Relaxed structures: InGaO3

In InGaO3, one O atom in 18 (3-fold site) was replaced by N or P. All runs used one cell of 30 atoms, in which the atoms and the lattice relaxed.

N substituting for O (3-fold site) in InGaO3 (P63/mmc), 1 in 18, spin-polarized, relaxed in PBE (VASP):
{"group": "P-62m", "cell": {"a": 5.833, "c": 12.302}, "sites": [["Ga", "3f", 0, 0.3354, 0], ["Ga", "3g", 0, 0.6659, 0.5], ["In", "2e", 0, 0, 0.2539], ["In", "4h", "1/3", "2/3", 0.2504], ["N", "1a", 0, 0, 0], ["O", "1b", 0, 0, 0.5], ["O", "2c", "1/3", "2/3", 0], ["O", "2d", "1/3", "2/3", 0.5], ["O", "6i", 0, 0.3322, 0.1644], ["O", "6i", 0, 0.6657, 0.3382]]}

P substituting for O (3-fold site) in InGaO3 (P63/mmc), 1 in 18, spin-polarized, relaxed in PBE (VASP):
{"group": "P-62m", "cell": {"a": 5.958, "c": 12.259}, "sites": [["Ga", "3f", 0, 0.3741, 0], ["Ga", "3g", 0, 0.6689, 0.5], ["In", "2e", 0, 0, 0.2528], ["In", "4h", "1/3", "2/3", 0.2575], ["O", "1b", 0, 0, 0.5], ["O", "2c", "1/3", "2/3", 0], ["O", "2d", "1/3", "2/3", 0.5], ["O", "6i", 0, 0.3465, 0.1693], ["O", "6i", 0, 0.6712, 0.3394], ["P", "1a", 0, 0, 0]]}
